Relaxed structures: Ca6O4SeS

One point defect at a time was put into Ca6O4SeS: O vacancy (site 2 of 2); Ca vacancy (next to 3 O and 3 S). The perfect cell has 36 atoms. Its lattice was held, and the atoms relaxed.

A neutral O vacancy (site 2 of 2) in Ca6O4SeS (P-3m1), 36-atom cell, relaxed in PBEsol (Quantum ESPRESSO):
{"group": "P31m", "cell": {"a": 6.203, "c": 17.868}, "sites": [["Ca", "1a", 0, 0, 0.3557], ["Ca", "1a", 0, 0, 0.8504], ["Ca", "2b", "1/3", "2/3", 0.3519], ["Ca", "2b", "1/3", "2/3", 0.8492], ["Ca", "3c", 0, 0.3336, 0.997], ["Ca", "3c", 0, 0.348, 0.5008], ["Ca", "3c", 0, 0.652, 0.655], ["Ca", "3c", 0, 0.6662, 0.1443], ["O", "1a", 0, 0, 0.0708], ["O", "2b", "1/3", "2/3", 0.0709], ["O", "2b", "1/3", "2/3", 0.5775], ["O", "3c", 0, 0.6647, 0.4272], ["O", "3c", 0, 0.6663, 0.9235], ["S", "3c", 0, 0.3293, 0.7522], ["Se", "3c", 0, 0.3315, 0.2488]]}

A neutral Ca vacancy (next to 3 O and 3 S) in Ca6O4SeS (P-3m1), 36-atom cell, relaxed in PBEsol (Quantum ESPRESSO):
{"group": "P31m", "cell": {"a": 6.203, "c": 17.868}, "sites": [["Ca", "1a", 0, 0, 0.1401], ["Ca", "2b", "1/3", "2/3", 0.1406], ["Ca", "2b", "1/3", "2/3", 0.648], ["Ca", "3c", 0, 0.335, 0.8468], ["Ca", "3c", 0, 0.3375, 0.3649], ["Ca", "3c", 0, 0.667, 0.9937], ["Ca", "3c", 0, 0.685, 0.513], ["O", "1a", 0, 0, 0.4286], ["O", "1a", 0, 0, 0.9246], ["O", "2b", "1/3", "2/3", 0.4229], ["O", "2b", "1/3", "2/3", 0.9242], ["O", "3c", 0, 0.3336, 0.0713], ["O", "3c", 0, 0.3687, 0.5715], ["S", "3c", 0, 0.6745, 0.7502], ["Se", "3c", 0, 0.6682, 0.2497]]}
